Monoclinic WHfTeS3 from first principles

This crystal was built from WVTe4 (Cm) by replacing V by Hf, then replacing 75% of the Te by S in an ordered pattern.

We optimised the atoms and lattice with plane-wave r2SCAN+rVV10 in our DFT code, keeping the symmetry. We then ran the hybrid HSE06 (our DFT code) and LDA (VASP) on the result. For comparison we relaxed it with rVV10 (our DFT code).

Computing times, on virtual CPUs of a shared AMD EPYC server
Method | k-points | One run
r2SCAN+rVV10 (our DFT code) | 11×7×11 | 4.4 min on 1 CPU
rVV10 (our DFT code) | 11×7×11 | 2.8 min on 1 CPU
LDA (VASP) | 11×7×11 | not given
HSE06 (our DFT code) | 9×6×9 | 1.7 min on 8 CPUs
One run is the wall time to compute the 6-atom cell from scratch, at fixed geometry with those k-points, plus any analysis of its bands, orbitals and charges, which differs between methods.

A machine-learned potential finds that this structure, once disturbed, distorts and gains at least 39 meV per atom. The formation energy's elemental references include the S8 molecule. HSE06 tends to make a metal's bands too wide and its moments too large, so a GGA is often nearer to measurement. The density of states is a broadened average over interpolated bands, and can be 20% or more from the value at the Fermi level itself.

{"space_group": "Cm (No. 8)", "abc_angstrom": [13.969, 3.449, 6.048], "angles": [90, 113.4, 90], "sites": [["Hf", "2a", 0.0059, 0, 0.9416], ["S", "2a", 0.1103, 0, 0.6806], ["Te", "2a", 0.349, 0, 0.6085], ["S", "2a", 0.6193, 0, 0.2106], ["S", "2a", 0.886, 0, 0.1589], ["W", "2a", 0.4978, 0, 0.4229]]}

Formation energy (eV/atom): r2SCAN+rVV10 gives −0.961, rVV10 gives −0.850
Volume per atom (Å³): r2SCAN+rVV10 gives 22.29, rVV10 gives 22.87
Bulk modulus (GPa): r2SCAN+rVV10 gives 37, rVV10 gives 38
Density of states within 0.4 eV of E_F (states/eV per atom): r2SCAN+rVV10 gives 0.47, HSE06 gives 0.38, rVV10 gives 0.53, LDA gives 0.51
Shear modulus (GPa): r2SCAN+rVV10 gives 25, rVV10 gives 23

It has no band gap in r2SCAN+rVV10, and the states at the Fermi level are mainly W d and S p. It has none in HSE06 either.

At 0 K, rVV10 finds no imaginary vibration at the zone centre.